Relaxed structures: Ba3CaAg4Se2Te2F4

Biaxial strain was applied to Ba3CaAg4Se2Te2F4 in the (001) plane. Positive strain is tensile. The atoms and the rest of the lattice relaxed, so that the only stress is the imposed one.

Ba3CaAg4Se2Te2F4 (I4mm), relaxed in SCAN+rVV10 (VASP):
{"group": "I4mm", "cell": {"a": 6.168, "c": 18.721}, "sites": [["Ag", "8c", 0.2449, 0.2449, 0.002], ["Ba", "2a", 0, 0, 0.6613], ["Ba", "4b", 0, 0.5, 0.3144], ["Ca", "2a", 0, 0, 0.1752], ["F", "8c", 0.2334, 0.2334, 0.2362], ["Se", "4b", 0, 0.5, 0.0932], ["Te", "2a", 0, 0, 0.4077], ["Te", "2a", 0, 0, 0.9014]]}

Ba3CaAg4Se2Te2F4 (I4mm), +0.8% biaxial strain in the (001) plane, relaxed in HSE06 (VASP):
{"group": "I4mm", "cell": {"a": 6.253, "c": 18.94}, "sites": [["Ag", "8c", 0.2454, 0.2454, 0.0022], ["Ba", "2a", 0, 0, 0.6608], ["Ba", "4b", 0, 0.5, 0.3147], ["Ca", "2a", 0, 0, 0.1797], ["F", "8c", 0.2339, 0.2339, 0.2365], ["Se", "4b", 0, 0.5, 0.0907], ["Te", "2a", 0, 0, 0.4065], ["Te", "2a", 0, 0, 0.9008]]}

Ba3CaAg4Se2Te2F4 (I4mm), +0.8% biaxial strain in the (001) plane, relaxed in PBEsol (ABINIT):
{"group": "I4mm", "cell": {"a": 6.204, "c": 18.433}, "sites": [["Ag", "8c", 0.243, 0.243, 0.0032], ["Ba", "2a", 0, 0, 0.6599], ["Ba", "4b", 0, 0.5, 0.3159], ["Ca", "2a", 0, 0, 0.1778], ["F", "8c", 0.2327, 0.2327, 0.2354], ["Se", "4b", 0, 0.5, 0.0911], ["Te", "2a", 0, 0, 0.4075], ["Te", "2a", 0, 0, 0.8997]]}

Ba3CaAg4Se2Te2F4 (I4mm), +0.8% biaxial strain in the (001) plane, relaxed in r2SCAN (VASP):
{"group": "I4mm", "cell": {"a": 6.25, "c": 18.798}, "sites": [["Ag", "8c", 0.2435, 0.2435, 0.0027], ["Ba", "2a", 0, 0, 0.6613], ["Ba", "4b", 0, 0.5, 0.3139], ["Ca", "2a", 0, 0, 0.1776], ["F", "8c", 0.2331, 0.2331, 0.2361], ["Se", "4b", 0, 0.5, 0.0923], ["Te", "2a", 0, 0, 0.4073], ["Te", "2a", 0, 0, 0.8998]]}

Ba3CaAg4Se2Te2F4 (I4mm), +0.8% biaxial strain in the (001) plane, relaxed in SCAN+rVV10 (VASP):
{"group": "I4mm", "cell": {"a": 6.218, "c": 18.49}, "sites": [["Ag", "8c", 0.244, 0.244, 0.0018], ["Ba", "2a", 0, 0, 0.6614], ["Ba", "4b", 0, 0.5, 0.3144], ["Ca", "2a", 0, 0, 0.1762], ["F", "8c", 0.233, 0.233, 0.2363], ["Se", "4b", 0, 0.5, 0.0931], ["Te", "2a", 0, 0, 0.4079], ["Te", "2a", 0, 0, 0.9006]]}

Ba3CaAg4Se2Te2F4 (I4mm), +1.6% biaxial strain in the (001) plane, relaxed in HSE06 (VASP):
{"group": "I4mm", "cell": {"a": 6.303, "c": 18.734}, "sites": [["Ag", "8c", 0.2443, 0.2443, 0.0022], ["Ba", "2a", 0, 0, 0.6607], ["Ba", "4b", 0, 0.5, 0.3145], ["Ca", "2a", 0, 0, 0.1805], ["F", "8c", 0.2335, 0.2335, 0.2366], ["Se", "4b", 0, 0.5, 0.0906], ["Te", "2a", 0, 0, 0.4069], ["Te", "2a", 0, 0, 0.9]]}

Ba3CaAg4Se2Te2F4 (I4mm), +1.6% biaxial strain in the (001) plane, relaxed in PBEsol (ABINIT):
{"group": "I4mm", "cell": {"a": 6.253, "c": 18.194}, "sites": [["Ag", "8c", 0.2409, 0.2409, 0.0032], ["Ba", "2a", 0, 0, 0.6598], ["Ba", "4b", 0, 0.5, 0.3159], ["Ca", "2a", 0, 0, 0.1785], ["F", "8c", 0.2322, 0.2322, 0.2355], ["Se", "4b", 0, 0.5, 0.091], ["Te", "2a", 0, 0, 0.4084], ["Te", "2a", 0, 0, 0.8983]]}

Ba3CaAg4Se2Te2F4 (I4mm), +1.6% biaxial strain in the (001) plane, relaxed in r2SCAN (VASP):
{"group": "I4mm", "cell": {"a": 6.299, "c": 18.568}, "sites": [["Ag", "8c", 0.2416, 0.2416, 0.0028], ["Ba", "2a", 0, 0, 0.6613], ["Ba", "4b", 0, 0.5, 0.3137], ["Ca", "2a", 0, 0, 0.1783], ["F", "8c", 0.2326, 0.2326, 0.2361], ["Se", "4b", 0, 0.5, 0.0922], ["Te", "2a", 0, 0, 0.4081], ["Te", "2a", 0, 0, 0.8986]]}

Ba3CaAg4Se2Te2F4 (I4mm), +1.6% biaxial strain in the (001) plane, relaxed in SCAN+rVV10 (VASP):
{"group": "I4mm", "cell": {"a": 6.267, "c": 18.252}, "sites": [["Ag", "8c", 0.2422, 0.2422, 0.002], ["Ba", "2a", 0, 0, 0.6616], ["Ba", "4b", 0, 0.5, 0.3142], ["Ca", "2a", 0, 0, 0.1764], ["F", "8c", 0.2324, 0.2324, 0.2362], ["Se", "4b", 0, 0.5, 0.0931], ["Te", "2a", 0, 0, 0.4088], ["Te", "2a", 0, 0, 0.8994]]}

Ba3CaAg4Se2Te2F4 (I4mm), +2.4% biaxial strain in the (001) plane, relaxed in HSE06 (VASP) (doubtful: two programs disagree under PBEsol):
{"group": "I4mm", "cell": {"a": 6.352, "c": 18.517}, "sites": [["Ag", "8c", 0.243, 0.243, 0.0022], ["Ba", "2a", 0, 0, 0.6607], ["Ba", "4b", 0, 0.5, 0.3143], ["Ca", "2a", 0, 0, 0.1813], ["F", "8c", 0.233, 0.233, 0.2367], ["Se", "4b", 0, 0.5, 0.0904], ["Te", "2a", 0, 0, 0.4074], ["Te", "2a", 0, 0, 0.8992]]}

Ba3CaAg4Se2Te2F4 (I4mm), +2.4% biaxial strain in the (001) plane, relaxed in PBEsol (ABINIT) (doubtful: two programs disagree under PBEsol):
{"group": "I4mm", "cell": {"a": 6.302, "c": 17.958}, "sites": [["Ag", "8c", 0.2387, 0.2387, 0.0033], ["Ba", "2a", 0, 0, 0.6597], ["Ba", "4b", 0, 0.5, 0.3157], ["Ca", "2a", 0, 0, 0.1792], ["F", "8c", 0.2317, 0.2317, 0.2355], ["Se", "4b", 0, 0.5, 0.0908], ["Te", "2a", 0, 0, 0.4094], ["Te", "2a", 0, 0, 0.8969]]}

Ba3CaAg4Se2Te2F4 (I4mm), +2.4% biaxial strain in the (001) plane, relaxed in r2SCAN (VASP) (doubtful: two programs disagree under PBEsol):
{"group": "I4mm", "cell": {"a": 6.349, "c": 18.336}, "sites": [["Ag", "8c", 0.2397, 0.2397, 0.0028], ["Ba", "2a", 0, 0, 0.6612], ["Ba", "4b", 0, 0.5, 0.3135], ["Ca", "2a", 0, 0, 0.179], ["F", "8c", 0.2321, 0.2321, 0.2361], ["Se", "4b", 0, 0.5, 0.0921], ["Te", "2a", 0, 0, 0.409], ["Te", "2a", 0, 0, 0.8974]]}

Ba3CaAg4Se2Te2F4 (I4mm), +2.4% biaxial strain in the (001) plane, relaxed in SCAN+rVV10 (VASP):
{"group": "I4mm", "cell": {"a": 6.317, "c": 18.016}, "sites": [["Ag", "8c", 0.2396, 0.2396, 0.0022], ["Ba", "2a", 0, 0, 0.6612], ["Ba", "4b", 0, 0.5, 0.3138], ["Ca", "2a", 0, 0, 0.1775], ["F", "8c", 0.232, 0.232, 0.2362], ["Se", "4b", 0, 0.5, 0.093], ["Te", "2a", 0, 0, 0.41], ["Te", "2a", 0, 0, 0.8979]]}

Ba3CaAg4Se2Te2F4 (I4mm), +2.4% biaxial strain in the (001) plane, other dimensions held, relaxed in HSE06 (VASP):
{"group": "I4mm", "cell": {"a": 6.352, "c": 19.147}, "sites": [["Ag", "8c", 0.2442, 0.2442, 0.0019], ["Ba", "2a", 0, 0, 0.6598], ["Ba", "4b", 0, 0.5, 0.3143], ["Ca", "2a", 0, 0, 0.1835], ["F", "8c", 0.2334, 0.2334, 0.2371], ["Se", "4b", 0, 0.5, 0.0888], ["Te", "2a", 0, 0, 0.4076], ["Te", "2a", 0, 0, 0.901]]}

Ba3CaAg4Se2Te2F4 (I4mm), +2.4% biaxial strain in the (001) plane, other dimensions held, relaxed in PBEsol (ABINIT):
{"group": "I4mm", "cell": {"a": 6.302, "c": 18.667}, "sites": [["Ag", "8c", 0.2408, 0.2408, 0.0027], ["Ba", "2a", 0, 0, 0.6587], ["Ba", "4b", 0, 0.5, 0.3156], ["Ca", "2a", 0, 0, 0.182], ["F", "8c", 0.2325, 0.2325, 0.2361], ["Se", "4b", 0, 0.5, 0.0887], ["Te", "2a", 0, 0, 0.4094], ["Te", "2a", 0, 0, 0.8997]]}

Ba3CaAg4Se2Te2F4 (I4mm), +2.4% biaxial strain in the (001) plane, other dimensions held, relaxed in r2SCAN (VASP):
{"group": "I4mm", "cell": {"a": 6.349, "c": 19.024}, "sites": [["Ag", "8c", 0.2417, 0.2417, 0.0025], ["Ba", "2a", 0, 0, 0.6604], ["Ba", "4b", 0, 0.5, 0.3133], ["Ca", "2a", 0, 0, 0.1811], ["F", "8c", 0.2328, 0.2328, 0.2365], ["Se", "4b", 0, 0.5, 0.0904], ["Te", "2a", 0, 0, 0.4089], ["Te", "2a", 0, 0, 0.8998]]}

Ba3CaAg4Se2Te2F4 (I4mm), +2.4% biaxial strain in the (001) plane, other dimensions held, relaxed in SCAN+rVV10 (VASP):
{"group": "I4mm", "cell": {"a": 6.317, "c": 18.719}, "sites": [["Ag", "8c", 0.2408, 0.2408, 0.0017], ["Ba", "2a", 0, 0, 0.6604], ["Ba", "4b", 0, 0.5, 0.3137], ["Ca", "2a", 0, 0, 0.1793], ["F", "8c", 0.2327, 0.2327, 0.2366], ["Se", "4b", 0, 0.5, 0.0913], ["Te", "2a", 0, 0, 0.4103], ["Te", "2a", 0, 0, 0.9003]]}
